Crystal record: Gd3Ir4As4 (I-43m)

The starting structure is that of Eu3Ir4Ge4 (I-43m), with Eu replaced by Gd, and Ge replaced by As.

VASP relaxed the atoms and the lattice in PBE+U, with PBE PAW potentials (As, Gd, Ir), a 520 eV cutoff, Gaussian smearing of 0.1 eV, U = 6 eV on Gd f and 5×5×5 k-points along the computed cell's own vectors. The spins are collinear and spin–orbit coupling is left out, so no moment has an orbital part. An atom's moment is the part within a sphere round it, so the atoms' moments needn't add up to the cell's. In a test, a search of spin orders like the one below ended with antiparallel spins for three in four known antiferromagnets, and with parallel ones for seven in eight ferromagnets.

Computing times, on virtual CPUs of a shared server
Method | k-points | Work | Runs | Total CPU time
PBE+U (VASP) | 5×5×5 | 1 cell of 11 atoms, relaxed | 7 | 14 h
A total includes any relaxation, mostly from another method's geometry, and further runs for band edges, spin states, other properties or references, whose cells and meshes can differ.

A machine-learned potential finds that the relaxed structure, once disturbed, distorts and gains about 112 meV per atom or more. The PBE+U formation energy is against the pure elements, each relaxed by the same method, and has no fitted corrections. In a test on known compounds, such values lay typically 0.05 eV per atom from measured enthalpies, and over 0.18 in one case of ten. It doesn't show whether the crystal is stable against other compounds.

Property | Method and value
Net spin moment of the 11-atom cell | PBE+U gives 21.88 μB
Formation energy | PBE+U gives −0.557 eV/atom
Volume | PBE+U gives 20.72 Å³ per atom

In PBE+U the state given has parallel spins, and no gap or one of under 0.1 eV. Its spins started with sizes of 7 μB on Gd. The crystal was first relaxed from a start with parallel spins, and two other patterns of signs were then tried at that geometry. The first state is the one given. The nearest other had antiparallel spins that cancel, and lay 26 meV per atom of Gd above it. An order that wasn't tried may lie lower. The relaxation kept the symmetry of the atoms and their starting spins. Any distortions of under 0.02 Å were then averaged out.

The crystal is cubic (I-43m). Its 11-atom cell in extended XYZ format, in Å:
11
Lattice="-3.8479 3.8479 3.8479 3.8479 -3.8479 3.8479 3.8479 3.8479 -3.8479" pbc="T T T"
As 1.316 -1.316 1.316
As 1.316 1.316 -1.316
As 2.532 2.532 2.532
As -1.316 1.316 1.316
Gd 0 0 3.848
Gd 0 3.848 0
Gd 3.848 0 0
Ir 2.657 -2.657 2.657
Ir 2.657 2.657 -2.657
Ir 1.191 1.191 1.191
Ir -2.657 2.657 2.657

Spin moments in μB, in the same order of atoms:
PBE+U: −0.02 −0.02 −0.02 −0.02 6.99 6.99 6.99 −0.06 −0.06 −0.06 −0.06